Crystal record: Zr2PtGe (P21/m)

The starting structure is a calculated one from the Alexandria database (agm003628598).

How was it computed?
r2SCAN: meta-GGA DFT (our DFT code), gave the structure
HSE06: hybrid DFT (our DFT code), at the r2SCAN geometry
PBEsol: plane-wave DFT (our DFT code), relaxed for itself

Computing times, on virtual CPUs of a shared AMD EPYC server
Method | k-points | One run
r2SCAN (our DFT code) | 8×10×6 | 2.3 min on 1 CPU
r2SCAN (VASP) | 8×10×6 | not given
PBEsol (our DFT code) | 8×10×6 | 74 s on 1 CPU
r2SCAN (our DFT code, second run) | 8×10×6 | 59 s on 2 CPUs
HSE06 (our DFT code) | 8×10×6 | 64 s on 12 CPUs
HISS (our DFT code) | 8×10×6 | 1.9 min on 12 CPUs
One run is the wall time to compute the 8-atom cell from scratch, at fixed geometry with those k-points, plus any analysis of its bands, orbitals and charges, which differs between methods.

HSE06 tends to make a metal's bands too wide and its moments too large, so a GGA is often nearer to measurement. The density of states is a broadened average over interpolated bands, and can be 20% or more from the value at the Fermi level itself.

Where are the atoms?
The crystal is monoclinic (P21/m). Its primitive cell in fractional coordinates:
a, b, c = 5.475, 3.903, 7.738 Å; α, β, γ = 90°, 110.04°, 90°
Ge 0.6226 0.75 0.2975
Ge 0.3774 0.25 0.7025
Zr 0.2017 0.75 0.4228
Zr 0.7983 0.25 0.5772
Zr 0.7239 0.75 0.9316
Zr 0.2761 0.25 0.0684
Pt 0.1314 0.75 0.7999
Pt 0.8686 0.25 0.2001

What does the calculation predict?
Property | Method and value
Formation energy (eV/atom) | r2SCAN gives −1.019, PBEsol gives −0.958
Volume per atom (Å³) | r2SCAN gives 19.42, PBEsol gives 18.90
Bulk modulus (GPa) | PBEsol gives 154
Density of states at E_F (states/eV per atom) | r2SCAN gives 0.69, HSE06 gives 0.54, PBEsol gives 0.78
Shear modulus (GPa) | PBEsol gives 65
Debye temperature from elasticity (K) | PBEsol gives 321

It has no band gap in r2SCAN, and the states at the Fermi level are mainly Zr d. It has none in HSE06 or HISS either.

What is known of its stability?
At 0 K, PBEsol finds no imaginary vibration at the zone centre.